Mn2AsBr (R3m)

The starting structure is that of MnSe (F-43m), with Se replaced by equal parts of As and Br in one ordered arrangement.

How was it computed?
Structure relaxed by rev-vdW-DF2 in the program VASP. Also run on that structure: r2SCAN+rVV10 (VASP).

Computing times, on virtual CPUs of a shared server
Method | k-points | One run
rev-vdW-DF2 (VASP) | 11×11×11 | 1.9 min on 8 CPUs
r2SCAN+rVV10 (VASP) | 11×11×11 | 5.2 min on 6 CPUs
One run is the wall time to compute the 4-atom cell from scratch, at fixed geometry with those k-points, plus any analysis of its bands, orbitals and charges, which differs between methods.

A machine-learned potential finds that this structure, once disturbed, distorts and gains at least 59 meV per atom. The density of states is a broadened average over interpolated bands, and can be 20% or more from the value at the Fermi level itself. The formation energy's elemental references include the Br2 molecule and antiferromagnetic fcc Mn. The Fermi velocity is from interpolated bands, which at times puts it 10 to 20% too low. Bulk Mn2AsBr was computed with one antiparallel order, which can lower its symmetry. At its relaxed geometry under PBE, the parallel order ends about 385 meV per magnetic atom higher, and no other order was tried.

Where are the atoms?
The crystal is trigonal (R3m). Its primitive cell in fractional coordinates:
a, b, c = 3.722, 3.722, 7.41 Å; α, β, γ = 104.54°, 104.54°, 60°
Mn 0.9661 0.9661 0.8983
Mn 0.5685 0.5685 0.7056
As 0.8494 0.8494 0.5481
Br 0.366 0.366 0.098

What does the calculation predict?
Method | Formation energy (eV/atom) | Volume per atom (Å³) | Density of states at E_F (states/eV per atom) | Mean Fermi velocity (10⁵ m/s)
rev-vdW-DF2 | −0.081 | 21.27 | 0.52 | 2.4
r2SCAN+rVV10 | n/a | n/a | 0.36 | 3.8

It has no band gap in rev-vdW-DF2, and the states at the Fermi level are mainly Mn d.